Relaxed structures: CsNaCd8Bi6

In CsNaCd8Bi6, every Bi atom was replaced by P, As or Sb. Each began in the structure of CsNaCd8Bi6, and the atoms and the lattice relaxed within its symmetry.

CsNaCd8Sb6 (Pmmm), held on the lattice of CsNaCd8Bi6, relaxed in PBE (VASP):
{"group": "Pmmm", "cell": {"a": 4.908, "b": 9.783, "c": 11.19}, "sites": [["Cd", "2s", 0.5, 0, 0.1682], ["Cd", "2t", 0.5, 0.5, 0.163], ["Cd", "4u", 0, 0.2518, 0.166], ["Cs", "1c", 0, 0, 0.5], ["Na", "1g", 0, 0.5, 0.5], ["Sb", "1a", 0, 0, 0], ["Sb", "1e", 0, 0.5, 0], ["Sb", "4v", 0.5, 0.255, 0.3114]]}
